Relaxed structures: MnCu2Ga

One point defect at a time was put into MnCu2Ga: Cu-on-Mn antisite; Mn-on-Cu antisite; Cu-on-Ga antisite. The perfect cell has 32 atoms. Its lattice was held, and the atoms relaxed.

A neutral Cu-on-Mn antisite in MnCu2Ga (P4/mmm), 32-atom cell, spin-polarized, relaxed in r2SCAN:
{"group": "I4/mmm", "cell": {"a": 7.379, "c": 15.069}, "sites": [["Cu", "2a", 0, 0, 0], ["Cu", "16n", 0, 0.2478, 0.1243], ["Cu", "16n", 0, 0.2507, 0.376], ["Ga", "8f", 0.25, 0.25, 0.25], ["Ga", "8h", 0.2464, 0.2464, 0], ["Mn", "2b", 0, 0, 0.5], ["Mn", "4c", 0, 0.5, 0], ["Mn", "4d", 0, 0.5, 0.25], ["Mn", "4e", 0, 0, 0.2511]]}

A neutral Cu-on-Mn antisite in MnCu2Ga (P4/mmm), 32-atom cell, spin-polarized, relaxed in PBEsol:
{"group": "I4/mmm", "cell": {"a": 7.19, "c": 15.12}, "sites": [["Cu", "2a", 0, 0, 0], ["Cu", "16n", 0, 0.2488, 0.1245], ["Cu", "16n", 0, 0.2506, 0.3752], ["Ga", "8f", 0.25, 0.25, 0.25], ["Ga", "8h", 0.2494, 0.2494, 0.5], ["Mn", "2b", 0, 0, 0.5], ["Mn", "4c", 0, 0.5, 0], ["Mn", "4d", 0, 0.5, 0.25], ["Mn", "4e", 0, 0, 0.2505]]}

A neutral Cu-on-Mn antisite in MnCu2Ga (P4/mmm), 32-atom cell, spin-polarized, relaxed in r2SCAN+rVV10:
{"group": "I4/mmm", "cell": {"a": 7.345, "c": 15.0}, "sites": [["Cu", "2a", 0, 0, 0], ["Cu", "16n", 0, 0.2478, 0.1244], ["Cu", "16n", 0, 0.2508, 0.376], ["Ga", "8f", 0.25, 0.25, 0.25], ["Ga", "8h", 0.2466, 0.2466, 0], ["Mn", "2b", 0, 0, 0.5], ["Mn", "4c", 0, 0.5, 0], ["Mn", "4d", 0, 0.5, 0.25], ["Mn", "4e", 0, 0, 0.2511]]}

A neutral Mn-on-Cu antisite in MnCu2Ga (P4/mmm), 32-atom cell, spin-polarized, relaxed in r2SCAN:
32
Lattice="0 7.3788 0 -7.3788 0 0 3.6894 3.6894 7.5346" pbc="T T T"
Mn -3.689 0.007 0.005
Ga -5.547 1.845 0.001
Ga -1.832 1.845 0.001
Mn -3.689 3.682 0.005
Cu -3.689 1.845 1.897
Mn 0 1.845 1.911
Cu -5.523 3.704 1.877
Cu -1.856 3.704 1.877
Cu -3.689 5.534 1.878
Cu 0 5.534 1.872
Cu -5.523 7.364 1.877
Cu -1.856 7.364 1.877
Mn -3.689 3.703 3.773
Mn 0 3.7 3.769
Ga -1.838 5.534 3.762
Ga 1.838 5.534 3.762
Mn -3.689 7.365 3.773
Mn 0 7.369 3.769
Ga -5.505 9.223 3.821
Ga -1.874 9.223 3.821
Cu -3.689 5.534 5.636
Cu -3.689 9.223 5.644
Cu 0 9.223 5.647
Cu -1.834 3.701 5.65
Cu 1.834 3.701 5.65
Cu 0 5.534 5.664
Cu -1.834 7.367 5.65
Cu 1.834 7.367 5.65
Mn -3.689 7.404 7.502
Ga -1.835 9.223 7.512
Ga 1.835 9.223 7.512
Mn -3.689 11.043 7.502

A neutral Mn-on-Cu antisite in MnCu2Ga (P4/mmm), 32-atom cell, spin-polarized, relaxed in PBEsol:
32
Lattice="0 7.19 0 -7.19 0 0 3.595 3.595 7.5598" pbc="T T T"
Mn -3.595 0.005 0
Ga -5.408 1.797 0.007
Ga -1.782 1.797 0.007
Mn -3.595 3.59 0
Cu -3.595 1.797 1.899
Mn 0 1.797 1.92
Cu -5.379 3.598 1.887
Cu -1.811 3.598 1.887
Cu -3.595 5.392 1.885
Cu 0 5.392 1.878
Cu -5.379 7.187 1.887
Cu -1.811 7.187 1.887
Mn -3.595 3.619 3.786
Mn 0 3.562 3.752
Ga -1.774 5.392 3.773
Ga 1.774 5.392 3.773
Mn -3.595 7.166 3.786
Mn 0 7.223 3.752
Ga -5.358 8.987 3.822
Ga -1.832 8.987 3.822
Cu -1.79 3.606 5.67
Cu 1.79 3.606 5.67
Cu -3.595 5.392 5.659
Cu 0 5.392 5.665
Cu -1.79 7.179 5.67
Cu 1.79 7.179 5.67
Cu -3.595 8.987 5.676
Cu 0 8.987 5.671
Mn -3.595 7.198 7.549
Mn -3.595 10.777 7.549
Ga -1.793 8.987 7.55
Ga 1.793 8.987 7.55

A neutral Mn-on-Cu antisite in MnCu2Ga (P4/mmm), 32-atom cell, spin-polarized, relaxed in r2SCAN+rVV10:
32
Lattice="0 7.3449 0 -7.3449 0 0 3.6725 3.6725 7.5002" pbc="T T T"
Mn -3.672 0.006 0.004
Ga -5.52 1.836 0.001
Ga -1.825 1.836 0.001
Mn -3.672 3.666 0.004
Cu -3.672 1.836 1.888
Mn 0 1.836 1.904
Cu -5.497 3.688 1.869
Cu -1.848 3.688 1.869
Cu -3.672 5.509 1.869
Cu 0 5.509 1.864
Cu -5.497 7.33 1.869
Cu -1.848 7.33 1.869
Ga -1.83 5.509 3.745
Ga 1.83 5.509 3.745
Mn -3.672 3.686 3.756
Mn 0 3.681 3.751
Mn -3.672 7.332 3.756
Mn 0 7.336 3.751
Ga -5.479 9.181 3.803
Ga -1.866 9.181 3.803
Cu -1.826 3.685 5.625
Cu 1.826 3.685 5.625
Cu -3.672 5.509 5.611
Cu 0 5.509 5.636
Cu -1.826 7.333 5.625
Cu 1.826 7.333 5.625
Cu -3.672 9.181 5.621
Cu 0 9.181 5.622
Mn -3.672 7.368 7.47
Ga -1.827 9.181 7.478
Ga 1.827 9.181 7.478
Mn -3.672 10.994 7.47

A neutral Cu-on-Ga antisite in MnCu2Ga (P4/mmm), 32-atom cell, spin-polarized, relaxed in r2SCAN:
{"group": "I4/mmm", "cell": {"a": 7.379, "c": 15.069}, "sites": [["Cu", "2a", 0, 0, 0], ["Cu", "16n", 0, 0.2476, 0.1236], ["Cu", "16n", 0, 0.2499, 0.375], ["Ga", "2b", 0, 0, 0.5], ["Ga", "4c", 0, 0.5, 0], ["Ga", "4d", 0, 0.5, 0.25], ["Ga", "4e", 0, 0, 0.249], ["Mn", "8f", 0.25, 0.25, 0.25], ["Mn", "8h", 0.2481, 0.2481, 0]]}

A neutral Cu-on-Ga antisite in MnCu2Ga (P4/mmm), 32-atom cell, spin-polarized, relaxed in PBEsol:
{"group": "I4/mmm", "cell": {"a": 7.19, "c": 15.12}, "sites": [["Cu", "2b", 0, 0, 0.5], ["Cu", "16n", 0, 0.2474, 0.3768], ["Cu", "16n", 0, 0.2505, 0.1254], ["Ga", "2a", 0, 0, 0], ["Ga", "4c", 0, 0.5, 0], ["Ga", "4d", 0, 0.5, 0.25], ["Ga", "4e", 0, 0, 0.2507], ["Mn", "8f", 0.25, 0.25, 0.25], ["Mn", "8h", 0.2498, 0.2498, 0]]}

A neutral Cu-on-Ga antisite in MnCu2Ga (P4/mmm), 32-atom cell, spin-polarized, relaxed in r2SCAN+rVV10:
{"group": "I4/mmm", "cell": {"a": 7.345, "c": 15.0}, "sites": [["Cu", "2b", 0, 0, 0.5], ["Cu", "16n", 0, 0.2477, 0.3764], ["Cu", "16n", 0, 0.2499, 0.125], ["Ga", "2a", 0, 0, 0], ["Ga", "4c", 0, 0.5, 0], ["Ga", "4d", 0, 0.5, 0.25], ["Ga", "4e", 0, 0, 0.251], ["Mn", "8f", 0.25, 0.25, 0.25], ["Mn", "8h", 0.2482, 0.2482, 0.5]]}
